Relaxed structures: TiFe2

Films of TiFe2 with (10-10) faces were cut to different thicknesses. Each has the bulk's composition, and bare surfaces. The in-plane lattice was held at the bulk's, and all atoms relaxed.

TiFe2 (P63/mmc), spin-polarized, relaxed in LDA:
{"group": "P6_3/mmc", "cell": {"a": 4.587, "c": 7.553}, "sites": [["Fe", "2a", 0, 0, 0], ["Fe", "6h", 0.1711, 0.3422, 0.75], ["Ti", "4f", "1/3", "2/3", 0.0655]]}

The (10-10) surface of TiFe2 (P63/mmc), 4.0 Å film, spin-polarized, relaxed in LDA:
12
Lattice="4.5869 0 0 0 7.553 0 0 0 15.7184" pbc="T T F"
Fe 2.293 1.888 6.477
Ti 0 0.459 6.597
Ti 0 3.318 6.597
Fe 1.088 5.665 7.238
Fe 3.499 5.665 7.238
Fe 2.293 0 7.859
Fe 2.293 3.776 7.859
Fe 1.088 1.888 8.481
Fe 3.499 1.888 8.481
Ti 0 4.235 9.121
Ti 0 7.094 9.121
Fe 2.293 5.665 9.241

The (10-10) surface of TiFe2 (P63/mmc), 7.9 Å film, spin-polarized, relaxed in LDA:
24
Lattice="4.5869 0 0 0 7.553 0 0 0 19.6907" pbc="T T F"
Fe 2.293 1.888 6.518
Ti 0 0.456 6.662
Ti 0 3.32 6.662
Fe 1.095 5.665 7.226
Fe 3.492 5.665 7.226
Fe 2.293 3.801 7.763
Fe 2.293 7.528 7.763
Fe 1.124 1.888 8.516
Fe 3.463 1.888 8.516
Ti 0 4.274 9.223
Fe 2.293 5.665 9.225
Ti 0 7.056 9.223
Ti 2.293 0.497 10.468
Fe 0 1.888 10.466
Ti 2.293 3.279 10.468
Fe 1.169 5.665 11.175
Fe 3.418 5.665 11.175
Fe 0 0.025 11.928
Fe 0 3.752 11.928
Fe 1.199 1.888 12.465
Fe 3.388 1.888 12.465
Ti 2.293 4.233 13.029
Ti 2.293 7.097 13.029
Fe 0 5.665 13.173

The (10-10) surface of TiFe2 (P63/mmc), 11.9 Å film, spin-polarized, relaxed in LDA:
36
Lattice="4.5869 0 0 0 7.553 0 0 0 23.6631" pbc="T T F"
Fe 2.293 1.888 6.516
Ti 0 0.452 6.66
Ti 0 3.324 6.66
Fe 1.095 5.665 7.219
Fe 3.492 5.665 7.219
Fe 2.293 3.802 7.781
Fe 2.293 7.528 7.781
Fe 1.128 1.888 8.521
Fe 3.459 1.888 8.521
Ti 0 4.272 9.222
Fe 2.293 5.665 9.226
Ti 0 7.058 9.222
Ti 2.293 0.506 10.511
Fe 0 1.888 10.455
Ti 2.293 3.271 10.511
Fe 1.177 5.665 11.158
Fe 3.41 5.665 11.158
Fe 0 0 11.832
Fe 0 3.776 11.832
Fe 1.177 1.888 12.505
Fe 3.41 1.888 12.505
Ti 2.293 4.282 13.152
Fe 0 5.665 13.208
Ti 2.293 7.047 13.152
Ti 0 0.495 14.441
Fe 2.293 1.888 14.437
Ti 0 3.281 14.441
Fe 1.128 5.665 15.142
Fe 3.459 5.665 15.142
Fe 2.293 0.025 15.882
Fe 2.293 3.751 15.882
Fe 1.095 1.888 16.444
Fe 3.492 1.888 16.444
Ti 0 4.229 17.003
Ti 0 7.101 17.003
Fe 2.293 5.665 17.147
